Crystal record: Gd2NiB10 (Pbam)

The starting structure is Materials Project mp-1212642.

Method
VASP relaxed the atoms and the lattice in PBE+U, with PBE PAW potentials (B, Ni_pv, Gd), a 520 eV cutoff, Gaussian smearing of 0.1 eV, U = 6 eV on Gd f and 5×3×6 k-points along the computed cell's own vectors. The spins are collinear and spin–orbit coupling is left out, so no moment has an orbital part. An atom's moment is the part within a sphere round it, so the atoms' moments needn't add up to the cell's. In a test, a search of spin orders like the one below ended with antiparallel spins for three in four known antiferromagnets, and with parallel ones for seven in eight ferromagnets.

Computing times, on virtual CPUs of a shared Intel Xeon server
Method | k-points | Work | Runs | Total CPU time
PBE+U (VASP) | 5×3×6 | 1 cell of 26 atoms, relaxed | 6 | 12 h
A total includes any relaxation, mostly from another method's geometry, and further runs for band edges, spin states, other properties or references, whose cells and meshes can differ.

The PBE+U formation energy is against the pure elements, each relaxed by the same method, and has no fitted corrections. In a test on known compounds, such values lay typically 0.05 eV per atom from measured enthalpies, and over 0.18 in one case of ten. It doesn't show whether the crystal is stable against other compounds.

Structure
The crystal is orthorhombic (Pbam). Its 26-atom cell in extended XYZ format, in Å:
26
Lattice="5.5758 0 0 0 11.1347 0 0 0 4.1617" pbc="T T T"
B 2.086 0.458 0
B 3.489 10.677 0
B 0.702 6.025 0
B 4.874 5.11 0
B 1.905 2.206 0
B 3.67 8.929 0
B 0.883 7.773 0
B 4.693 3.362 0
B 0.171 2.078 0
B 5.405 9.057 0
B 2.617 7.645 0
B 2.959 3.489 0
B 1.122 1.275 1.253
B 4.454 9.86 2.909
B 4.454 9.86 1.253
B 1.666 6.842 2.909
B 1.122 1.275 2.909
B 3.91 4.292 1.253
B 3.91 4.292 2.909
B 1.666 6.842 1.253
Ni 0 0 0
Ni 2.788 5.567 0
Gd 1.044 4.038 2.081
Gd 4.532 7.097 2.081
Gd 1.744 9.605 2.081
Gd 3.832 1.529 2.081

Spin moments in μB, in the same order of atoms:
PBE+U: 0.00 0.00 0.00 0.00 0.00 0.00 0.00 0.00 0.00 0.00 0.00 0.00 0.00 0.00 0.00 0.00 0.00 0.00 0.00 0.00 0.00 0.00 6.86 −6.86 6.86 −6.86

Results
Property | Method and value
Net spin moment of the 26-atom cell | PBE+U gives 0.00 μB
Formation energy | PBE+U gives −0.508 eV/atom
Volume | PBE+U gives 9.94 Å³ per atom

In PBE+U the state given has antiparallel spins that cancel, and no gap or one of under 0.1 eV. Its spins started with sizes of 7 μB on Gd. The crystal was first relaxed from a start with the spin of Gd opposed to those of the 3d metals, and two other patterns of signs were then tried at that geometry. The lower lay 2 meV per atom of Gd below the first state, so it was relaxed in its turn and is the one given. The first had parallel spins, with a net moment of 28.16 μB for this cell. So small a difference leaves the true order open. The relaxation kept the symmetry of the atoms and their starting spins. Any distortions of under 0.02 Å were then averaged out.